Monoclinic Rb3NiO3 from first principles

The starting structure is that of Cs3FeO3 (P21/c), with Fe replaced by Ni, and Cs replaced by Rb.

VASP relaxed the atoms and the lattice in PBE+U, with PBE PAW potentials (O, Ni_pv, Rb_sv), a 520 eV cutoff, Gaussian smearing of 0.05 eV, U = 6.2 eV on Ni d and 4×2×3 k-points along the computed cell's own vectors. r2SCAN was run once at that geometry, with no U, from the same starting spins. The spins are collinear and spin–orbit coupling is left out, so no moment has an orbital part. An atom's moment is the part within a sphere round it, so the atoms' moments needn't add up to the cell's. In a test, such moments on V to Ni lay typically 0.2 to 0.4 μB from measured ordered moments. In a test, a search of spin orders like the one below ended with antiparallel spins for three in four known antiferromagnets, and with parallel ones for seven in eight ferromagnets.

Computing times, on virtual CPUs of a shared server
Method | k-points | Work | Runs | Total CPU time
PBE+U (VASP) | 4×2×3 | 1 cell of 28 atoms, relaxed | 12 | 15 h
r2SCAN (VASP) | 4×2×3 | 1 cell of 28 atoms, fixed geometry | 1 | 1.9 h
A total includes any relaxation, mostly from another method's geometry, and further runs for band edges, spin states, other properties or references, whose cells and meshes can differ.

The PBE+U formation energy is against the pure elements, each relaxed by the same method but with no U on Ni. It includes the fitted corrections of Wang et al. (2021) that the Materials Project uses: −0.687 eV for each O and −2.541 eV for each Ni. In a test on known compounds, such values lay typically 0.05 eV per atom from measured enthalpies, and over 0.18 in one case of ten. It doesn't show whether the crystal is stable against other compounds.

The crystal is monoclinic (P21/c). Its 28-atom cell in POSCAR format:
Rb3NiO3
1.0
6.8255 0 0.0683
0 11.5328 0
-1.7755 0 7.2883
O Ni Rb
12 4 12
Direct
0.6451 0.4902 0.9054
0.3549 0.9902 0.5946
0.3549 0.5098 0.0946
0.6451 0.0098 0.4054
0.7747 0.8661 0.775
0.2253 0.3661 0.725
0.2253 0.1339 0.225
0.7747 0.6339 0.275
0.2426 0.6266 0.7058
0.7574 0.1266 0.7942
0.7574 0.3734 0.2942
0.2426 0.8734 0.2058
0.6475 0.9971 0.6649
0.3525 0.4971 0.8351
0.3525 0.0029 0.3351
0.6475 0.5029 0.1649
0.0134 0.8105 0.5031
0.9866 0.3105 0.9969
0.9866 0.1895 0.4969
0.0134 0.6895 0.0031
0.8403 0.5062 0.6259
0.1597 0.0062 0.8741
0.1597 0.4938 0.3741
0.8403 0.9938 0.1259
0.5037 0.7571 0.9795
0.4963 0.2571 0.5205
0.4963 0.2429 0.0205
0.5037 0.7429 0.4795

Spin moments in μB, in the same order of atoms:
PBE+U: 0.00 0.00 0.00 0.00 0.24 −0.24 −0.24 0.24 −0.24 0.24 0.24 −0.24 1.99 −1.99 −1.99 1.99 0.00 0.00 0.00 0.00 0.00 0.00 0.00 0.00 0.00 0.00 0.00 0.00
r2SCAN: 0.00 0.00 0.00 0.00 0.28 −0.28 −0.28 0.28 −0.28 0.28 0.28 −0.28 1.82 −1.82 −1.82 1.82 0.00 0.00 0.00 0.00 0.00 0.00 0.00 0.00 0.00 0.00 0.00 0.00

Net spin moment of the 28-atom cell: PBE+U gives 0.00 μB, r2SCAN gives 0.00 μB
Formation energy: PBE+U gives −1.305 eV/atom
Volume: PBE+U gives 20.54 Å³ per atom

In PBE+U the state given has antiparallel spins that cancel, and a gap at the computed k-points. Its spins started with sizes of 3 μB on Ni. The crystal was first relaxed from a start with parallel spins, and two other patterns of signs were then tried at that geometry. The lower lay 9 meV per atom of Ni below the first state, so it was relaxed in its turn and is the one given. The first had parallel spins, with a net moment of 12.00 μB for this cell. So small a difference leaves the true order open. The relaxation kept the symmetry of the atoms and their starting spins. Any distortions of under 0.02 Å were then averaged out.